Triclinic Ga6PAs2Sb3 from first principles

The starting structure is that of GaAs (F-43m), with 1/2 of the As replaced by Sb and 1/6 of the As replaced by P in one ordered arrangement.

How was it computed?
r2SCAN: meta-GGA DFT (our DFT code), gave the structure
HSE06: hybrid DFT (VASP), at the r2SCAN geometry
PBEsol: plane-wave DFT (our DFT code), relaxed for itself

Computing times, on virtual CPUs of a shared Intel Xeon server
Method | k-points | One run
r2SCAN (our DFT code) | 6×4×2 | 3.8 min on 2 CPUs
r2SCAN (VASP) | 6×4×2 | not given
PBEsol (our DFT code) | 6×4×2 | 3.9 min on 1 CPU
r2SCAN+rVV10 (our DFT code) | 6×4×2 | 3 min on 1 CPU
rMS-RPBEl (VASP) | 6×4×2 | not given
B3LYP (our DFT code) | 3×2×1 | 8.9 min on 1 CPU
HSE06 (VASP) | 3×2×1 | not given
One run is the wall time to compute the 12-atom cell from scratch, at fixed geometry with those k-points, plus any analysis of its bands, orbitals and charges, which differs between methods.

To within 0.02 Å, the relaxed crystal has the higher symmetry Cm. In a test of crystals so near a higher symmetry, about one in twenty had stopped over 1 meV per atom short of its minimum. Spin-orbit coupling is left out of the properties listed below, though the crystal holds Sb. The formation energy's elemental references include orthorhombic P.

Where are the atoms?
The crystal is triclinic (P1). Its primitive cell in fractional coordinates:
a, b, c = 4.15, 7.194, 10.981 Å; α, β, γ = 109.13°, 100.9°, 89.97°
P 0.545 0.2113 0.0903
Ga 0.0057 0.0253 0.0112
Ga 0.3287 0.6595 0.6572
Ga 0.6642 0.3334 0.3282
Ga 0.5044 0.4811 0.0083
Ga 0.8247 0.1612 0.6489
Ga 0.1726 0.8373 0.3449
As 0.705 0.0424 0.4104
As 0.2066 0.5371 0.4135
Sb 0.3747 0.3706 0.7495
Sb 0.0443 0.7104 0.0885
Sb 0.8742 0.8804 0.7488

What is known of its stability?
At 0 K, the machine-learned potential PET-MAD-S 1.6 finds no imaginary vibration in a supercell of 24 atoms.

What does the calculation predict?
Property | r2SCAN | HSE06 | PBEsol
Band gap (eV) | 0.00 | 0.36 | 0.00
Formation energy (eV/atom) | −0.303 | n/a | −0.187
Volume per atom (Å³) | 25.29 | n/a | 25.07

It has no band gap in r2SCAN. The hybrid B3LYP in our DFT code disagrees on the band gap, giving 0.61 eV.